Relaxed structures: Co

Films of Co with (0001) faces were cut to different thicknesses. Each has the bulk's composition, and bare surfaces. The in-plane lattice was held at the bulk's, and all atoms relaxed.

Co (R-3m), spin-polarized, relaxed in r2SCAN:
{"group": "R-3m", "cell": {"a": 4.557, "c": 23.984}, "sites": [["Co", "3a", 0, 0, 0], ["Co", "6c", 0, 0, 0.1657], ["Co", "6c", 0, 0, 0.3493], ["Co", "6c", 0, 0, 0.4533], ["Co", "18h", 0.0054, 0.5027, 0.4123]]}

Co (R-3m), spin-polarized, relaxed in PBEsol:
{"group": "R-3m", "cell": {"a": 4.514, "c": 23.867}, "sites": [["Co", "3a", 0, 0, 0], ["Co", "6c", 0, 0, 0.165], ["Co", "6c", 0, 0, 0.3493], ["Co", "6c", 0, 0, 0.4533], ["Co", "18h", 0.005, 0.5025, 0.4124]]}

The (0001) surface of Co (R-3m), 6.7 Å film, spin-polarized, relaxed in r2SCAN:
11
Lattice="4.5574 0 0 -2.2787 3.9468 0 0 0 18.7243" pbc="T T F"
Co 2.279 1.316 6.586
Co 0 1.3 7.45
Co -1.153 3.297 7.45
Co 1.153 3.297 7.45
Co 2.279 1.316 8.96
Co 0 2.631 9.362
Co 0 0 9.764
Co 2.279 0.016 11.275
Co 1.153 1.965 11.275
Co 3.404 1.965 11.275
Co 0 0 12.138

The (0001) surface of Co (R-3m), 6.7 Å film, spin-polarized, relaxed in PBEsol:
11
Lattice="4.5135 0 0 -2.2568 3.9088 0 0 0 18.7243" pbc="T T F"
Co 2.257 1.303 6.707
Co 0 1.287 7.467
Co -1.142 3.265 7.467
Co 1.142 3.265 7.467
Co 2.257 1.303 9.049
Co 0 2.606 9.362
Co 0 0 9.676
Co 2.257 0.016 11.257
Co 1.142 1.946 11.257
Co 3.371 1.946 11.257
Co 0 0 12.017

The (0001) surface of Co (R-3m), 14.7 Å film, spin-polarized, relaxed in r2SCAN:
24
Lattice="4.5574 0 0 -2.2787 3.9468 0 0 0 26.6801" pbc="T T F"
Co 2.279 1.316 6.586
Co 0 1.301 7.439
Co -1.152 3.297 7.439
Co 1.152 3.297 7.439
Co 2.279 1.316 8.929
Co 0 2.631 9.334
Co 0 0 9.719
Co 2.279 0.021 11.239
Co 1.158 1.963 11.239
Co 3.4 1.963 11.239
Co 0 0 12.221
Co 0 2.631 13.311
Co 2.279 1.316 13.369
Co 0 0 14.459
Co -1.121 1.984 15.441
Co 1.121 1.984 15.441
Co 0 3.926 15.441
Co 0 0 16.961
Co 2.279 1.316 17.347
Co 0 2.631 17.751
Co 1.126 0.65 19.241
Co 3.431 0.65 19.241
Co 2.279 2.646 19.241
Co 0 2.631 20.094

The (0001) surface of Co (R-3m), 14.7 Å film, spin-polarized, relaxed in PBEsol:
24
Lattice="4.5135 0 0 -2.2568 3.9088 0 0 0 26.6801" pbc="T T F"
Co 2.257 1.303 6.683
Co 0 1.287 7.467
Co -1.142 3.265 7.467
Co 1.142 3.265 7.467
Co 2.257 1.303 9.025
Co 0 2.606 9.349
Co 0 0 9.722
Co 2.257 0.016 11.25
Co 1.142 1.947 11.25
Co 3.372 1.947 11.25
Co 0 0 12.226
Co 0 2.606 13.313
Co 2.257 1.303 13.367
Co 0 0 14.454
Co -1.115 1.962 15.43
Co 1.115 1.962 15.43
Co 0 3.893 15.43
Co 0 0 16.959
Co 2.257 1.303 17.331
Co 0 2.606 17.655
Co 1.114 0.643 19.213
Co 3.399 0.643 19.213
Co 2.257 2.622 19.213
Co 0 2.606 19.997

The (0001) surface of Co (R-3m), 22.6 Å film, spin-polarized, relaxed in r2SCAN:
37
Lattice="4.5574 0 0 -2.2787 3.9468 0 0 0 34.6359" pbc="T T F"
Co 2.279 1.316 6.56
Co 0 1.302 7.415
Co -1.151 3.296 7.415
Co 1.151 3.296 7.415
Co 2.279 1.316 8.901
Co 0 2.631 9.311
Co 0 0 9.699
Co 2.279 0.022 11.215
Co 1.158 1.963 11.215
Co 3.399 1.963 11.215
Co 0 0 12.198
Co 2.279 1.316 13.333
Co 0 2.631 13.283
Co 0 0 14.436
Co -1.121 1.984 15.421
Co 1.121 1.984 15.421
Co 0 3.926 15.421
Co 0 0 16.936
Co 2.279 1.316 17.318
Co 0 2.631 17.7
Co 1.121 0.647 19.215
Co 3.436 0.647 19.215
Co 2.279 2.652 19.215
Co 0 2.631 20.2
Co 2.279 1.316 21.302
Co 0 0 21.353
Co 0 2.631 22.438
Co 1.158 0.669 23.421
Co 3.399 0.669 23.421
Co 2.279 2.609 23.421
Co 0 2.631 24.937
Co 0 0 25.324
Co 2.279 1.316 25.735
Co 0 1.329 27.221
Co -1.127 3.282 27.221
Co 1.127 3.282 27.221
Co 2.279 1.316 28.076

The (0001) surface of Co (R-3m), 22.6 Å film, spin-polarized, relaxed in PBEsol:
37
Lattice="4.5135 0 0 -2.2568 3.9088 0 0 0 34.6359" pbc="T T F"
Co 2.257 1.303 6.685
Co 0 1.287 7.467
Co -1.142 3.265 7.467
Co 1.142 3.265 7.467
Co 2.257 1.303 9.028
Co 0 2.606 9.35
Co 0 0 9.723
Co 2.257 0.016 11.249
Co 1.142 1.946 11.249
Co 3.371 1.946 11.249
Co 0 0 12.222
Co 0 2.606 13.309
Co 2.257 1.303 13.373
Co 0 0 14.452
Co -1.112 1.964 15.431
Co 1.112 1.964 15.431
Co 0 3.89 15.431
Co 0 0 16.94
Co 2.257 1.303 17.318
Co 0 2.606 17.695
Co 1.112 0.642 19.205
Co 3.401 0.642 19.205
Co 2.257 2.625 19.205
Co 0 2.606 20.184
Co 0 0 21.327
Co 2.257 1.303 21.263
Co 0 2.606 22.414
Co 1.142 0.659 23.387
Co 3.371 0.659 23.387
Co 2.257 2.59 23.387
Co 0 2.606 24.913
Co 0 0 25.286
Co 2.257 1.303 25.608
Co 0 1.319 27.169
Co -1.114 3.249 27.169
Co 1.114 3.249 27.169
Co 2.257 1.303 27.951
